Relaxed structures: Mn4Co5Ga

In Mn4Co5Ga, one Ga atom in 4 was replaced by Si or Sn. All runs used one cell of 40 atoms, in which the atoms and the lattice relaxed.

Mn4Co5Ga (P4/mmm), spin-polarized, relaxed in PBEsol:
{"group": "P4/mmm", "cell": {"a": 2.821, "c": 14.018}, "sites": [["Co", "1c", 0.5, 0.5, 0], ["Co", "2h", 0.5, 0.5, 0.1994], ["Co", "2h", 0.5, 0.5, 0.3957], ["Ga", "1b", 0, 0, 0.5], ["Mn", "2g", 0, 0, 0.0998], ["Mn", "2g", 0, 0, 0.2995]]}

Si substituting for Ga in Mn4Co5Ga (P4/mmm), 1 in 4, spin-polarized, relaxed in PBEsol:
{"group": "I4/mmm", "cell": {"a": 5.642, "c": 27.93}, "sites": [["Co", "8f", 0.25, 0.25, 0.25], ["Co", "16m", 0.244, 0.244, 0.0505], ["Co", "16m", 0.2499, 0.2499, 0.3501], ["Ga", "2b", 0, 0, 0.5], ["Ga", "4c", 0, 0.5, 0], ["Mn", "4e", 0, 0, 0.1003], ["Mn", "4e", 0, 0, 0.2], ["Mn", "4e", 0, 0, 0.3002], ["Mn", "4e", 0, 0, 0.401], ["Mn", "8g", 0, 0.5, 0.0997], ["Mn", "8g", 0, 0.5, 0.1999], ["Si", "2a", 0, 0, 0]]}

Si substituting for Ga in Mn4Co5Ga (P4/mmm), 1 in 4, spin-polarized, relaxed in r2SCAN:
{"group": "I4/mmm", "cell": {"a": 5.695, "c": 28.271}, "sites": [["Co", "8f", 0.25, 0.25, 0.25], ["Co", "16m", 0.2435, 0.2435, 0.049], ["Co", "16m", 0.2499, 0.2499, 0.1497], ["Ga", "2b", 0, 0, 0.5], ["Ga", "4c", 0, 0.5, 0], ["Mn", "4e", 0, 0, 0.1002], ["Mn", "4e", 0, 0, 0.2], ["Mn", "4e", 0, 0, 0.3003], ["Mn", "4e", 0, 0, 0.4009], ["Mn", "8g", 0, 0.5, 0.0997], ["Mn", "8g", 0, 0.5, 0.1999], ["Si", "2a", 0, 0, 0]]}

Sn substituting for Ga in Mn4Co5Ga (P4/mmm), 1 in 4, spin-polarized, relaxed in PBEsol:
{"group": "I4/mmm", "cell": {"a": 5.669, "c": 28.2}, "sites": [["Co", "8f", 0.25, 0.25, 0.25], ["Co", "16m", 0.2443, 0.2443, 0.4461], ["Co", "16m", 0.2499, 0.2499, 0.1514], ["Ga", "2b", 0, 0, 0.5], ["Ga", "4c", 0, 0.5, 0], ["Mn", "4e", 0, 0, 0.1017], ["Mn", "4e", 0, 0, 0.2006], ["Mn", "4e", 0, 0, 0.2993], ["Mn", "4e", 0, 0, 0.3977], ["Mn", "8g", 0, 0.5, 0.1015], ["Mn", "8g", 0, 0.5, 0.2006], ["Sn", "2a", 0, 0, 0]]}

Sn substituting for Ga in Mn4Co5Ga (P4/mmm), 1 in 4, spin-polarized, relaxed in r2SCAN:
{"group": "I4/mmm", "cell": {"a": 5.726, "c": 28.59}, "sites": [["Co", "8f", 0.25, 0.25, 0.25], ["Co", "16m", 0.2432, 0.2432, 0.4475], ["Co", "16m", 0.2499, 0.2499, 0.1515], ["Ga", "2b", 0, 0, 0.5], ["Ga", "4c", 0, 0.5, 0], ["Mn", "4e", 0, 0, 0.1018], ["Mn", "4e", 0, 0, 0.2006], ["Mn", "4e", 0, 0, 0.2992], ["Mn", "4e", 0, 0, 0.3973], ["Mn", "8g", 0, 0.5, 0.1018], ["Mn", "8g", 0, 0.5, 0.2006], ["Sn", "2a", 0, 0, 0]]}
